Relaxed structures: PdZnPb8

Biaxial strain was applied to PdZnPb8 in the (010) plane. Positive strain is tensile. Indices refer to the conventional cell of the ordered crystal (C222). The atoms and the rest of the lattice relaxed, so that the only stress is the imposed one.

PdZnPb8 (C222), relaxed in PBEsol (VASP):
{"group": "C222", "cell": {"a": 6.699, "b": 12.171, "c": 6.719}, "sites": [["Pb", "8l", 0.1638, 0.3735, 0.3204], ["Pb", "8l", 0.1724, 0.1245, 0.829], ["Pd", "2b", 0, 0.5, 0], ["Zn", "2d", 0, 0, 0.5]]}

PdZnPb8 (C222), +0.8% biaxial strain in the (010) plane, relaxed in PBEsol (VASP):
{"group": "C222", "cell": {"a": 6.753, "b": 12.055, "c": 6.772}, "sites": [["Pb", "8l", 0.1612, 0.374, 0.3208], ["Pb", "8l", 0.1707, 0.1237, 0.8302], ["Pd", "2b", 0, 0.5, 0], ["Zn", "2d", 0, 0, 0.5]]}

PdZnPb8 (C222), +1.6% biaxial strain in the (010) plane, relaxed in PBEsol (VASP):
{"group": "C222", "cell": {"a": 6.806, "b": 11.926, "c": 6.826}, "sites": [["Pb", "8l", 0.1576, 0.3744, 0.3212], ["Pb", "8l", 0.1684, 0.1228, 0.8316], ["Pd", "2b", 0, 0.5, 0], ["Zn", "2d", 0, 0, 0.5]]}

PdZnPb8 (C222), +2.4% biaxial strain in the (010) plane, relaxed in PBEsol (VASP):
{"group": "C222", "cell": {"a": 6.86, "b": 11.806, "c": 6.88}, "sites": [["Pb", "8l", 0.1544, 0.1253, 0.6783], ["Pb", "8l", 0.1667, 0.3782, 0.1668], ["Pd", "2a", 0, 0, 0], ["Zn", "2c", 0, 0.5, 0.5]]}

PdZnPb8 (C222), +2.4% biaxial strain in the (010) plane, other dimensions held, relaxed in PBEsol (VASP):
{"group": "C222", "cell": {"a": 6.86, "b": 12.171, "c": 6.88}, "sites": [["Pb", "8l", 0.1603, 0.3755, 0.3202], ["Pb", "8l", 0.1718, 0.1218, 0.832], ["Pd", "2b", 0, 0.5, 0], ["Zn", "2d", 0, 0, 0.5]]}
